Relaxed structures: Al4Se3S

Biaxial strain was applied to Al4Se3S in the (0001) plane. Positive strain is tensile. The atoms and the rest of the lattice relaxed, so that the only stress is the imposed one.

Al4Se3S (P3m1), relaxed in PBE+D3(BJ) (VASP):
{"group": "P3m1", "cell": {"a": 3.684, "c": 16.121}, "sites": [["Al", "1a", 0, 0, 0.4258], ["Al", "1a", 0, 0, 0.585], ["Al", "1b", "1/3", "2/3", 0.0771], ["Al", "1b", "1/3", "2/3", 0.9181], ["S", "1b", "1/3", "2/3", 0.6472], ["Se", "1b", "1/3", "2/3", 0.3517], ["Se", "1c", "2/3", "1/3", 0.1512], ["Se", "1c", "2/3", "1/3", 0.844]]}

Al4Se3S (P3m1), relaxed in PBEsol+D3(BJ) (SIESTA):
{"group": "P3m1", "cell": {"a": 3.658, "c": 15.858}, "sites": [["Al", "1a", 0, 0, 0.4247], ["Al", "1a", 0, 0, 0.5867], ["Al", "1b", "1/3", "2/3", 0.078], ["Al", "1b", "1/3", "2/3", 0.9164], ["S", "1b", "1/3", "2/3", 0.652], ["Se", "1b", "1/3", "2/3", 0.3479], ["Se", "1c", "2/3", "1/3", 0.1547], ["Se", "1c", "2/3", "1/3", 0.8397]]}

Al4Se3S (P3m1), -0.8% biaxial strain in the (0001) plane, relaxed in PBE+D3(BJ) (VASP):
{"group": "P3m1", "cell": {"a": 3.654, "c": 16.191}, "sites": [["Al", "1a", 0, 0, 0.4261], ["Al", "1a", 0, 0, 0.5846], ["Al", "1b", "1/3", "2/3", 0.0767], ["Al", "1b", "1/3", "2/3", 0.9184], ["S", "1b", "1/3", "2/3", 0.6475], ["Se", "1b", "1/3", "2/3", 0.3514], ["Se", "1c", "2/3", "1/3", 0.1514], ["Se", "1c", "2/3", "1/3", 0.8438]]}

Al4Se3S (P3m1), -0.8% biaxial strain in the (0001) plane, relaxed in PBEsol+D3(BJ) (SIESTA):
{"group": "P3m1", "cell": {"a": 3.629, "c": 15.929}, "sites": [["Al", "1a", 0, 0, 0.4249], ["Al", "1a", 0, 0, 0.5863], ["Al", "1b", "1/3", "2/3", 0.0777], ["Al", "1b", "1/3", "2/3", 0.9167], ["S", "1b", "1/3", "2/3", 0.6522], ["Se", "1b", "1/3", "2/3", 0.3477], ["Se", "1c", "2/3", "1/3", 0.155], ["Se", "1c", "2/3", "1/3", 0.8395]]}

Al4Se3S (P3m1), +0.8% biaxial strain in the (0001) plane, relaxed in PBE+D3(BJ) (VASP):
{"group": "P3m1", "cell": {"a": 3.713, "c": 16.051}, "sites": [["Al", "1a", 0, 0, 0.4255], ["Al", "1a", 0, 0, 0.5853], ["Al", "1b", "1/3", "2/3", 0.0774], ["Al", "1b", "1/3", "2/3", 0.9177], ["S", "1b", "1/3", "2/3", 0.6469], ["Se", "1b", "1/3", "2/3", 0.352], ["Se", "1c", "2/3", "1/3", 0.151], ["Se", "1c", "2/3", "1/3", 0.8442]]}

Al4Se3S (P3m1), +0.8% biaxial strain in the (0001) plane, relaxed in PBEsol+D3(BJ) (SIESTA):
{"group": "P3m1", "cell": {"a": 3.687, "c": 15.782}, "sites": [["Al", "1a", 0, 0, 0.4244], ["Al", "1a", 0, 0, 0.5871], ["Al", "1b", "1/3", "2/3", 0.0783], ["Al", "1b", "1/3", "2/3", 0.916], ["S", "1b", "1/3", "2/3", 0.6518], ["Se", "1b", "1/3", "2/3", 0.3481], ["Se", "1c", "2/3", "1/3", 0.1546], ["Se", "1c", "2/3", "1/3", 0.8398]]}

Al4Se3S (P3m1), +1.6% biaxial strain in the (0001) plane, relaxed in PBE+D3(BJ) (VASP):
{"group": "P3m1", "cell": {"a": 3.743, "c": 15.977}, "sites": [["Al", "1a", 0, 0, 0.4252], ["Al", "1a", 0, 0, 0.5857], ["Al", "1b", "1/3", "2/3", 0.0777], ["Al", "1b", "1/3", "2/3", 0.9174], ["S", "1b", "1/3", "2/3", 0.6466], ["Se", "1b", "1/3", "2/3", 0.3522], ["Se", "1c", "2/3", "1/3", 0.1508], ["Se", "1c", "2/3", "1/3", 0.8444]]}

Al4Se3S (P3m1), +1.6% biaxial strain in the (0001) plane, relaxed in PBEsol+D3(BJ) (SIESTA):
{"group": "P3m1", "cell": {"a": 3.717, "c": 15.704}, "sites": [["Al", "1a", 0, 0, 0.4241], ["Al", "1a", 0, 0, 0.5875], ["Al", "1b", "1/3", "2/3", 0.0787], ["Al", "1b", "1/3", "2/3", 0.9155], ["S", "1b", "1/3", "2/3", 0.6516], ["Se", "1b", "1/3", "2/3", 0.3483], ["Se", "1c", "2/3", "1/3", 0.1544], ["Se", "1c", "2/3", "1/3", 0.8399]]}

Al4Se3S (P3m1), +1.6% biaxial strain in the (0001) plane, other dimensions held, relaxed in PBE+D3(BJ) (VASP):
{"group": "P3m1", "cell": {"a": 3.743, "c": 16.121}, "sites": [["Al", "1a", 0, 0, 0.4258], ["Al", "1a", 0, 0, 0.585], ["Al", "1b", "1/3", "2/3", 0.0772], ["Al", "1b", "1/3", "2/3", 0.9181], ["S", "1b", "1/3", "2/3", 0.6455], ["Se", "1b", "1/3", "2/3", 0.3533], ["Se", "1c", "2/3", "1/3", 0.1497], ["Se", "1c", "2/3", "1/3", 0.8456]]}

Al4Se3S (P3m1), +1.6% biaxial strain in the (0001) plane, other dimensions held, relaxed in PBEsol+D3(BJ) (SIESTA):
{"group": "P3m1", "cell": {"a": 3.717, "c": 15.857}, "sites": [["Al", "1a", 0, 0, 0.4246], ["Al", "1a", 0, 0, 0.5868], ["Al", "1b", "1/3", "2/3", 0.0781], ["Al", "1b", "1/3", "2/3", 0.9162], ["S", "1b", "1/3", "2/3", 0.6505], ["Se", "1b", "1/3", "2/3", 0.3494], ["Se", "1c", "2/3", "1/3", 0.1533], ["Se", "1c", "2/3", "1/3", 0.8411]]}
